Relaxed structures: CaAu2GeS2Se2

Biaxial strain was applied to CaAu2GeS2Se2 in the (100) plane. Positive strain is tensile. Indices refer to the conventional cell of the ordered crystal (C2). The atoms and the rest of the lattice relaxed, so that the only stress is the imposed one.

CaAu2GeS2Se2 (C2), relaxed in HSE06+D3 (VASP):
{"group": "C2", "cell": {"a": 10.794, "b": 7.084, "c": 6.443, "beta": 125.4}, "sites": [["Au", "2b", 0, 0.2869, 0.5], ["Au", "2b", 0, 0.7182, 0.5], ["Ca", "2a", 0, 0.0003, 0], ["Ge", "2a", 0, 0.5137, 0], ["S", "4c", 0.1434, 0.7019, 0.3382], ["Se", "4c", 0.1617, 0.3124, 0.962]]}

CaAu2GeS2Se2 (C2), relaxed in rev-vdW-DF2 (VASP):
{"group": "C2", "cell": {"a": 10.754, "b": 7.034, "c": 6.432, "beta": 125.82}, "sites": [["Au", "2b", 0, 0.2833, 0.5], ["Au", "2b", 0, 0.7211, 0.5], ["Ca", "2a", 0, 0.0007, 0], ["Ge", "2a", 0, 0.5135, 0], ["S", "4c", 0.1506, 0.7038, 0.3481], ["Se", "4c", 0.1696, 0.3107, 0.9691]]}

CaAu2GeS2Se2 (C2), -2.4% biaxial strain in the (100) plane, relaxed in HSE06+D3 (VASP):
{"group": "C2", "cell": {"a": 10.995, "b": 6.914, "c": 6.288, "beta": 124.14}, "sites": [["Au", "2b", 0, 0.277, 0.5], ["Au", "2b", 0, 0.7279, 0.5], ["Ca", "2a", 0, 0.0017, 0], ["Ge", "2a", 0, 0.5127, 0], ["S", "4c", 0.1437, 0.7028, 0.3398], ["Se", "4c", 0.1617, 0.3114, 0.9629]]}

CaAu2GeS2Se2 (C2), -2.4% biaxial strain in the (100) plane, relaxed in rev-vdW-DF2 (VASP):
{"group": "C2", "cell": {"a": 10.945, "b": 6.865, "c": 6.277, "beta": 124.49}, "sites": [["Au", "2b", 0, 0.2715, 0.5], ["Au", "2b", 0, 0.7328, 0.5], ["Ca", "2a", 0, 0.0021, 0], ["Ge", "2a", 0, 0.5125, 0], ["S", "4c", 0.1506, 0.7048, 0.3492], ["Se", "4c", 0.1691, 0.3096, 0.9692]]}

CaAu2GeS2Se2 (C2), -2.4% biaxial strain in the (100) plane, relaxed in r2SCAN+D3(BJ) (VASP):
{"group": "C2", "cell": {"a": 10.892, "b": 6.875, "c": 6.259, "beta": 124.44}, "sites": [["Au", "2b", 0, 0.2753, 0.5], ["Au", "2b", 0, 0.7294, 0.5], ["Ca", "2a", 0, 0.002, 0], ["Ge", "2a", 0, 0.5126, 0], ["S", "4c", 0.1484, 0.702, 0.3462], ["Se", "4c", 0.1661, 0.3122, 0.9663]]}

CaAu2GeS2Se2 (C2), -1.2% biaxial strain in the (100) plane, relaxed in HSE06+D3 (VASP):
{"group": "C2", "cell": {"a": 10.889, "b": 6.999, "c": 6.366, "beta": 124.79}, "sites": [["Au", "2b", 0, 0.2822, 0.5], ["Au", "2b", 0, 0.7229, 0.5], ["Ca", "2a", 0, 0.001, 0], ["Ge", "2a", 0, 0.5132, 0], ["S", "4c", 0.1437, 0.7024, 0.3391], ["Se", "4c", 0.1618, 0.3119, 0.9626]]}

CaAu2GeS2Se2 (C2), -1.2% biaxial strain in the (100) plane, relaxed in rev-vdW-DF2 (VASP):
{"group": "C2", "cell": {"a": 10.848, "b": 6.949, "c": 6.354, "beta": 125.16}, "sites": [["Au", "2b", 0, 0.2778, 0.5], ["Au", "2b", 0, 0.7266, 0.5], ["Ca", "2a", 0, 0.0014, 0], ["Ge", "2a", 0, 0.513, 0], ["S", "4c", 0.1506, 0.7043, 0.3487], ["Se", "4c", 0.1694, 0.3102, 0.9693]]}

CaAu2GeS2Se2 (C2), -1.2% biaxial strain in the (100) plane, relaxed in r2SCAN+D3(BJ) (VASP):
{"group": "C2", "cell": {"a": 10.789, "b": 6.96, "c": 6.336, "beta": 125.11}, "sites": [["Au", "2b", 0, 0.2811, 0.5], ["Au", "2b", 0, 0.7236, 0.5], ["Ca", "2a", 0, 0.0013, 0], ["Ge", "2a", 0, 0.5132, 0], ["S", "4c", 0.1485, 0.7016, 0.3457], ["Se", "4c", 0.1664, 0.3127, 0.9663]]}

CaAu2GeS2Se2 (C2), +1.2% biaxial strain in the (100) plane, relaxed in HSE06+D3 (VASP):
{"group": "C2", "cell": {"a": 10.691, "b": 7.169, "c": 6.521, "beta": 126.0}, "sites": [["Au", "2b", 0, 0.2912, 0.5], ["Au", "2b", 0, 0.714, 0.5], ["Ca", "2a", 0, 0.9995, 0], ["Ge", "2a", 0, 0.5141, 0], ["S", "4c", 0.143, 0.7014, 0.3372], ["Se", "4c", 0.1617, 0.3131, 0.9611]]}

CaAu2GeS2Se2 (C2), +1.2% biaxial strain in the (100) plane, relaxed in rev-vdW-DF2 (VASP):
{"group": "C2", "cell": {"a": 10.662, "b": 7.118, "c": 6.509, "beta": 126.45}, "sites": [["Au", "2b", 0, 0.2885, 0.5], ["Au", "2b", 0, 0.7159, 0.5], ["Ca", "2a", 0, 0.9999, 0], ["Ge", "2a", 0, 0.514, 0], ["S", "4c", 0.1504, 0.7032, 0.3474], ["Se", "4c", 0.1697, 0.3114, 0.9687]]}

CaAu2GeS2Se2 (C2), +1.2% biaxial strain in the (100) plane, relaxed in r2SCAN+D3(BJ) (VASP):
{"group": "C2", "cell": {"a": 10.597, "b": 7.129, "c": 6.49, "beta": 126.42}, "sites": [["Au", "2b", 0, 0.2917, 0.5], ["Au", "2b", 0, 0.7131, 0.5], ["Ca", "2a", 0, 0.9999, 0], ["Ge", "2a", 0, 0.5141, 0], ["S", "4c", 0.1483, 0.7005, 0.3445], ["Se", "4c", 0.1668, 0.314, 0.9657]]}

CaAu2GeS2Se2 (C2), +2.4% biaxial strain in the (100) plane, relaxed in HSE06+D3 (VASP):
{"group": "C2", "cell": {"a": 10.605, "b": 7.254, "c": 6.598, "beta": 126.56}, "sites": [["Au", "2b", 0, 0.2954, 0.5], ["Au", "2b", 0, 0.7099, 0.5], ["Ca", "2a", 0, 0.9986, 0], ["Ge", "2a", 0, 0.5145, 0], ["S", "4c", 0.1424, 0.7009, 0.3359], ["Se", "4c", 0.1614, 0.3137, 0.96]]}

CaAu2GeS2Se2 (C2), +2.4% biaxial strain in the (100) plane, relaxed in rev-vdW-DF2 (VASP):
{"group": "C2", "cell": {"a": 10.573, "b": 7.203, "c": 6.586, "beta": 127.08}, "sites": [["Au", "2b", 0, 0.2933, 0.5], ["Au", "2b", 0, 0.7112, 0.5], ["Ca", "2a", 0, 0.9991, 0], ["Ge", "2a", 0, 0.5145, 0], ["S", "4c", 0.1502, 0.7026, 0.3467], ["Se", "4c", 0.1697, 0.3122, 0.9681]]}

CaAu2GeS2Se2 (C2), +2.4% biaxial strain in the (100) plane, relaxed in r2SCAN+D3(BJ) (VASP):
{"group": "C2", "cell": {"a": 10.506, "b": 7.213, "c": 6.567, "beta": 127.06}, "sites": [["Au", "2b", 0, 0.2963, 0.5], ["Au", "2b", 0, 0.7085, 0.5], ["Ca", "2a", 0, 0.9992, 0], ["Ge", "2a", 0, 0.5146, 0], ["S", "4c", 0.148, 0.6999, 0.3437], ["Se", "4c", 0.1668, 0.3147, 0.965]]}

CaAu2GeS2Se2 (C2), +2.4% biaxial strain in the (100) plane, other dimensions held, relaxed in HSE06+D3 (VASP):
{"group": "C2", "cell": {"a": 10.882, "b": 7.254, "c": 6.598, "beta": 126.05}, "sites": [["Au", "2b", 0, 0.2951, 0.5], ["Au", "2b", 0, 0.7108, 0.5], ["Ca", "2a", 0, 0.9992, 0], ["Ge", "2a", 0, 0.5139, 0], ["S", "4c", 0.1376, 0.7016, 0.3328], ["Se", "4c", 0.1567, 0.3128, 0.9571]]}

CaAu2GeS2Se2 (C2), +2.4% biaxial strain in the (100) plane, other dimensions held, relaxed in rev-vdW-DF2 (VASP):
{"group": "C2", "cell": {"a": 10.843, "b": 7.203, "c": 6.586, "beta": 126.46}, "sites": [["Au", "2b", 0, 0.2928, 0.5], ["Au", "2b", 0, 0.7126, 0.5], ["Ca", "2a", 0, 0.9996, 0], ["Ge", "2a", 0, 0.5137, 0], ["S", "4c", 0.145, 0.7033, 0.3429], ["Se", "4c", 0.1649, 0.3112, 0.9644]]}

CaAu2GeS2Se2 (C2), +2.4% biaxial strain in the (100) plane, other dimensions held, relaxed in r2SCAN+D3(BJ) (VASP):
{"group": "C2", "cell": {"a": 10.78, "b": 7.213, "c": 6.567, "beta": 126.42}, "sites": [["Au", "2b", 0, 0.2957, 0.5], ["Au", "2b", 0, 0.7099, 0.5], ["Ca", "2a", 0, 0.9996, 0], ["Ge", "2a", 0, 0.5138, 0], ["S", "4c", 0.1429, 0.7006, 0.3399], ["Se", "4c", 0.162, 0.3137, 0.9614]]}
